Relaxed structures: Zr3Ni3Sb4

In Zr3Ni3Sb4, one Ni atom in 12 was replaced by Co, Cu or Pt. All runs used one cell of 40 atoms, in which the atoms and the lattice relaxed.

Cu substituting for Ni in Zr3Ni3Sb4 (I-43d), 1 in 12, relaxed in r2SCAN:
{"group": "P-4", "cell": {"a": 9.107, "c": 9.101}, "sites": [["Cu", "1a", 0, 0, 0], ["Ni", "1d", 0.5, 0.5, 0.5], ["Ni", "2g", 0, 0.5, 0.7502], ["Ni", "4h", 0.1251, 0.2496, 0.3755], ["Ni", "4h", 0.2507, 0.6244, 0.1252], ["Sb", "4h", 0.0811, 0.6687, 0.5433], ["Sb", "4h", 0.0826, 0.8293, 0.2081], ["Sb", "4h", 0.1686, 0.4177, 0.957], ["Sb", "4h", 0.331, 0.4186, 0.294], ["Zr", "1b", 0, 0, 0.5], ["Zr", "1c", 0.5, 0.5, 0], ["Zr", "2g", 0, 0.5, 0.2505], ["Zr", "4h", 0.1275, 0.7446, 0.873], ["Zr", "4h", 0.2503, 0.3768, 0.6247]]}

Cu substituting for Ni in Zr3Ni3Sb4 (I-43d), 1 in 12, relaxed in PBEsol:
{"group": "P-4", "cell": {"a": 9.028, "c": 9.022}, "sites": [["Cu", "1a", 0, 0, 0], ["Ni", "1d", 0.5, 0.5, 0.5], ["Ni", "2g", 0, 0.5, 0.7501], ["Ni", "4h", 0.1251, 0.2497, 0.3754], ["Ni", "4h", 0.2506, 0.6245, 0.1251], ["Sb", "4h", 0.0828, 0.667, 0.5417], ["Sb", "4h", 0.0844, 0.8311, 0.2099], ["Sb", "4h", 0.167, 0.4162, 0.9586], ["Sb", "4h", 0.3326, 0.4171, 0.2923], ["Zr", "1b", 0, 0, 0.5], ["Zr", "1c", 0.5, 0.5, 0], ["Zr", "2g", 0, 0.5, 0.2502], ["Zr", "4h", 0.1271, 0.7451, 0.8732], ["Zr", "4h", 0.2503, 0.3768, 0.6246]]}

Pt substituting for Ni in Zr3Ni3Sb4 (I-43d), 1 in 12, relaxed in r2SCAN:
{"group": "P-4", "cell": {"a": 9.118, "c": 9.147}, "sites": [["Ni", "1d", 0.5, 0.5, 0.5], ["Ni", "2g", 0, 0.5, 0.7518], ["Ni", "4h", 0.1263, 0.2518, 0.3772], ["Ni", "4h", 0.2514, 0.6242, 0.1243], ["Pt", "1a", 0, 0, 0], ["Sb", "4h", 0.0812, 0.6681, 0.5453], ["Sb", "4h", 0.0846, 0.8253, 0.2164], ["Sb", "4h", 0.1685, 0.4182, 0.9571], ["Sb", "4h", 0.3312, 0.4204, 0.295], ["Zr", "1b", 0, 0, 0.5], ["Zr", "1c", 0.5, 0.5, 0], ["Zr", "2g", 0, 0.5, 0.2513], ["Zr", "4h", 0.1316, 0.747, 0.8733], ["Zr", "4h", 0.2495, 0.3772, 0.6249]]}

Pt substituting for Ni in Zr3Ni3Sb4 (I-43d), 1 in 12, relaxed in PBEsol:
{"group": "P-4", "cell": {"a": 9.037, "c": 9.071}, "sites": [["Ni", "1d", 0.5, 0.5, 0.5], ["Ni", "2g", 0, 0.5, 0.7514], ["Ni", "4h", 0.1262, 0.2517, 0.3771], ["Ni", "4h", 0.2513, 0.6243, 0.1242], ["Pt", "1a", 0, 0, 0], ["Sb", "4h", 0.0828, 0.6665, 0.5435], ["Sb", "4h", 0.0865, 0.8275, 0.218], ["Sb", "4h", 0.1667, 0.4165, 0.9587], ["Sb", "4h", 0.3328, 0.4187, 0.2931], ["Zr", "1b", 0, 0, 0.5], ["Zr", "1c", 0.5, 0.5, 0], ["Zr", "2g", 0, 0.5, 0.251], ["Zr", "4h", 0.1306, 0.7468, 0.8728], ["Zr", "4h", 0.2498, 0.3773, 0.6247]]}

Pt substituting for Ni in Zr3Ni3Sb4 (I-43d), 1 in 12, relaxed in r2SCAN+rVV10:
{"group": "P-4", "cell": {"a": 9.086, "c": 9.115}, "sites": [["Ni", "1d", 0.5, 0.5, 0.5], ["Ni", "2g", 0, 0.5, 0.7517], ["Ni", "4h", 0.1263, 0.2518, 0.3771], ["Ni", "4h", 0.2514, 0.6242, 0.1243], ["Pt", "1a", 0, 0, 0], ["Sb", "4h", 0.0815, 0.6678, 0.5449], ["Sb", "4h", 0.085, 0.8258, 0.2167], ["Sb", "4h", 0.1681, 0.4178, 0.9574], ["Sb", "4h", 0.3316, 0.42, 0.2946], ["Zr", "1b", 0, 0, 0.5], ["Zr", "1c", 0.5, 0.5, 0], ["Zr", "2g", 0, 0.5, 0.2512], ["Zr", "4h", 0.1314, 0.7469, 0.8732], ["Zr", "4h", 0.2496, 0.3772, 0.6249]]}
